HfSn2S2Se4 (P-3m1)

This crystal was modelled from TiSn2S2Se4 (P-3m1; itself made from SnSe2 by substitution) by replacing Ti by Hf.

Structure relaxed by rVV10 in our DFT code. Also run on that structure: the hybrid HSE06 (our DFT code) and PBEsol+SOC (VASP). Relaxed separately: r2SCAN+rVV10 (our DFT code).

Computing times, on virtual CPUs of a shared AMD EPYC server
Method | k-points | One run
rVV10 (our DFT code) | 9×9×2 | 37 s on 1 CPU
PBEsol+SOC (VASP) | 9×9×2 | not given
r2SCAN+rVV10 (our DFT code) | 9×9×2 | 35 s on 1 CPU
TASK (VASP) | 9×9×2 | not given
HSEsol (our DFT code) | 5×5×1 | 51 s on 1 CPU
HSE06 (our DFT code) | 9×9×2 | 49 s on 6 CPUs
One run is the wall time to compute the 9-atom cell from scratch, at fixed geometry with those k-points, plus any analysis of its bands, orbitals and charges, which differs between methods.

The formation energy's elemental references include the S8 molecule. The geometry comes from the rVV10 functional, which tends to make lattice constants too large, by up to about 3%.

Trigonal, P-3m1 (No. 164), with a = 3.820 Å, c = 18.127 Å
S 2d (2/3, 1/3, 0.2465)
Hf 1a (0, 0, 0)
Se 2d (1/3, 2/3, 0.0870), 2d (1/3, 2/3, 0.4182)
Sn 2c (0, 0, 0.3278)

Hf has 6 Se at 2.71 Å; Sn has 3 S at 2.65 and 3 Se at 2.75 Å.

At 0 K, rVV10 finds no imaginary vibration at the zone centre.

Property | Method and value
Band gap (eV) | rVV10 gives 0.24, HSE06 gives 0.94, PBEsol+SOC gives 0.11, r2SCAN+rVV10 gives 0.53
Formation energy (eV/atom) | rVV10 gives −0.683, r2SCAN+rVV10 gives −0.853
Volume per atom (Å³) | rVV10 gives 25.46, r2SCAN+rVV10 gives 24.83
Bulk modulus (GPa) | rVV10 gives 36, r2SCAN+rVV10 gives 34
Harmonic-mean electron mass (m_e) | HSE06 gives 0.451, r2SCAN+rVV10 gives 0.442
Harmonic-mean hole mass (m_e) | HSE06 gives 0.30, r2SCAN+rVV10 gives 0.29
Shear modulus (GPa) | rVV10 gives 20, r2SCAN+rVV10 gives 22
Highest TO phonon at Γ (cm⁻¹) | rVV10 gives 302, r2SCAN+rVV10 gives 330